Pb4C2SiGe (Pm)

Pb4C2SiGe was derived from Pb2CGe (R3m; itself made from SiGe by substitution) by making a 1 + 1 superlattice of Ge and Si (10-10) planes (on the ordered crystal's own axes).

Method
Structure relaxed by PBEsol in the program GPAW. Relaxed separately: the machine-learned potential PET-MAD-S 1.6.

Computing times, on virtual CPUs of a shared server
Method | k-points | One run
PBEsol (GPAW) | 10×6×6 | 3.2 min on 8 CPUs
r2SCAN (VASP) | 10×6×6 | not given
PET-MAD-S 1.6 | n/a | under 1 s on 1 CPU
One run is the wall time to compute the 8-atom cell from scratch, at fixed geometry with those k-points, plus any analysis of its bands, orbitals and charges, which differs between methods.

The density of states is a broadened average over interpolated bands, and can be 20% or more from the value at the Fermi level itself. The formation energy's elemental references include diamond-cubic C.

Structure
The crystal is monoclinic (Pm). Its primitive cell in fractional coordinates:
a, b, c = 4.03, 6.996, 7.252 Å; α, β, γ = 108.78°, 90°, 90°
C 0 0.3756 0.1263
C 0.5 0.8755 0.1263
Si 0 0.8779 0.6322
Ge 0.5 0.3772 0.6355
Pb 0 0.0098 0.0295
Pb 0.5 0.5118 0.0333
Pb 0 0.4893 0.458
Pb 0.5 0.9829 0.4589

Stability
At 0 K, PET-MAD-S 1.6 finds no imaginary vibration in a supercell of 16 atoms. In PBEsol it is unstable against its elements.

Properties
Property | Method and value
Formation energy (eV/atom) | PBEsol gives 1.045, PET-MAD-S 1.6 gives 1.016
Volume per atom (Å³) | PBEsol gives 24.20, PET-MAD-S 1.6 gives 24.85
Bulk modulus (GPa) | PET-MAD-S 1.6 gives 55
Density of states within 0.4 eV of E_F (states/eV per atom) | PBEsol gives 0.25

It has no band gap in PBEsol.